Crystal record: Rb2Sr2Cl3I3 (Pmmm)

This crystal was derived from Cs2Pb2Cl3I3 (Pmmm; itself made from CsPbI3 by substitution) by replacing Pb by Sn, then replacing Cs by Rb, then replacing Sn by Sr.

How was it computed?
Structure relaxed by PBE in the program GPAW. Also run on that structure: the hybrid HSE06@PBE (GPAW).

Computing times, on virtual CPUs of a shared server
Method | k-points | One run
PBE (GPAW) | 5×4×2 | 4.6 min on 4 CPUs
LAK (VASP) | 5×4×2 | not given
HSE06@PBE (GPAW) | 3×2×1 | 83 s on 4 CPUs
One run is the wall time to compute the 10-atom cell from scratch, at fixed geometry with those k-points, plus any analysis of its bands, orbitals and charges, which differs between methods.

A machine-learned potential finds that this structure, once disturbed, distorts and gains at least 60 meV per atom. Spin-orbit coupling is left out of the properties listed below, though the crystal holds I. The formation energy's elemental references include the I2 molecule.

Where are the atoms?
The crystal is orthorhombic (Pmmm). Its primitive cell in JSON:
{"lattice_angstrom": [[5.6236, 0.0, 0.0], [0.0, 6.1686, 0.0], [0.0, 0.0, 13.0865]], "species": ["Cl", "Cl", "Cl", "I", "I", "I", "Rb", "Rb", "Sr", "Sr"], "fractional": [[0.5, 0.0, 0.0], [0.0, 0.5, 0.5], [0.5, 0.0, 0.5], [0.0, 0.0, 0.2527], [0.0, 0.5, 0.0], [0.0, 0.0, 0.7473], [0.5, 0.5, 0.2686], [0.5, 0.5, 0.7314], [0.0, 0.0, 0.0], [0.0, 0.0, 0.5]]}

What is known of its stability?
At 0 K, local-orbital rev-vdW-DF2 in the program CP2K finds it unstable, with imaginary vibration at the zone centre (down to 43i cm⁻¹).

What does the calculation predict?
Method | Band gap (eV) | Formation energy (eV/atom) | Volume per atom (Å³) | Harmonic-mean electron mass (m_e)
PBE | 3.56 | −1.983 | 45.40 | 0.403
HSE06@PBE | 4.52 | n/a | n/a | n/a

In PBE the gap is indirect; the valence edge is mainly I p and Cl p; the conduction edge is mainly Rb s and I s.